Relaxed structures: TaW3S7Se

Biaxial strain was applied to TaW3S7Se in the (0001) plane. Positive strain is tensile. The atoms and the rest of the lattice relaxed, so that the only stress is the imposed one.

TaW3S7Se (P3m1), -3% biaxial strain in the (0001) plane, relaxed in PBE+D3(BJ) (VASP):
{"group": "P3m1", "cell": {"a": 3.109, "c": 24.536}, "sites": [["S", "1a", 0, 0, 0.0594], ["S", "1a", 0, 0, 0.1891], ["S", "1a", 0, 0, 0.694], ["S", "1c", "2/3", "1/3", 0.3073], ["S", "1c", "2/3", "1/3", 0.437], ["S", "1c", "2/3", "1/3", 0.8098], ["S", "1c", "2/3", "1/3", 0.943], ["Se", "1a", 0, 0, 0.5578], ["Ta", "1a", 0, 0, 0.8764], ["W", "1a", 0, 0, 0.3722], ["W", "1c", "2/3", "1/3", 0.1242], ["W", "1c", "2/3", "1/3", 0.6297]]}

TaW3S7Se (P3m1), -1.5% biaxial strain in the (0001) plane, relaxed in PBE+D3(BJ) (VASP):
{"group": "P3m1", "cell": {"a": 3.158, "c": 24.419}, "sites": [["S", "1a", 0, 0, 0.06], ["S", "1a", 0, 0, 0.1888], ["S", "1a", 0, 0, 0.6933], ["S", "1c", "2/3", "1/3", 0.3078], ["S", "1c", "2/3", "1/3", 0.4366], ["S", "1c", "2/3", "1/3", 0.8103], ["S", "1c", "2/3", "1/3", 0.9426], ["Se", "1a", 0, 0, 0.558], ["Ta", "1a", 0, 0, 0.8764], ["W", "1a", 0, 0, 0.3722], ["W", "1c", "2/3", "1/3", 0.1244], ["W", "1c", "2/3", "1/3", 0.6295]]}

TaW3S7Se (P3m1), +1.5% biaxial strain in the (0001) plane, relaxed in PBE+D3(BJ) (VASP):
{"group": "P3m1", "cell": {"a": 3.254, "c": 24.206}, "sites": [["S", "1a", 0, 0, 0.061], ["S", "1a", 0, 0, 0.1881], ["S", "1a", 0, 0, 0.6922], ["S", "1c", "2/3", "1/3", 0.3086], ["S", "1c", "2/3", "1/3", 0.4359], ["S", "1c", "2/3", "1/3", 0.8111], ["S", "1c", "2/3", "1/3", 0.9418], ["Se", "1a", 0, 0, 0.5587], ["Ta", "1a", 0, 0, 0.8764], ["W", "1a", 0, 0, 0.3723], ["W", "1c", "2/3", "1/3", 0.1246], ["W", "1c", "2/3", "1/3", 0.6292]]}

TaW3S7Se (P3m1), +3% biaxial strain in the (0001) plane, relaxed in PBE+D3(BJ) (VASP):
{"group": "P3m1", "cell": {"a": 3.302, "c": 24.101}, "sites": [["S", "1a", 0, 0, 0.0614], ["S", "1a", 0, 0, 0.1878], ["S", "1a", 0, 0, 0.6917], ["S", "1c", "2/3", "1/3", 0.3091], ["S", "1c", "2/3", "1/3", 0.4356], ["S", "1c", "2/3", "1/3", 0.8115], ["S", "1c", "2/3", "1/3", 0.9414], ["Se", "1a", 0, 0, 0.5591], ["Ta", "1a", 0, 0, 0.8764], ["W", "1a", 0, 0, 0.3723], ["W", "1c", "2/3", "1/3", 0.1246], ["W", "1c", "2/3", "1/3", 0.6292]]}

TaW3S7Se (P3m1), +3% biaxial strain in the (0001) plane, other dimensions held, relaxed in PBE+D3(BJ) (VASP):
{"group": "P3m1", "cell": {"a": 3.302, "c": 24.316}, "sites": [["S", "1a", 0, 0, 0.0617], ["S", "1a", 0, 0, 0.1872], ["S", "1a", 0, 0, 0.6913], ["S", "1c", "2/3", "1/3", 0.3096], ["S", "1c", "2/3", "1/3", 0.4351], ["S", "1c", "2/3", "1/3", 0.812], ["S", "1c", "2/3", "1/3", 0.9409], ["Se", "1a", 0, 0, 0.5597], ["Ta", "1a", 0, 0, 0.8764], ["W", "1a", 0, 0, 0.3724], ["W", "1c", "2/3", "1/3", 0.1245], ["W", "1c", "2/3", "1/3", 0.6293]]}
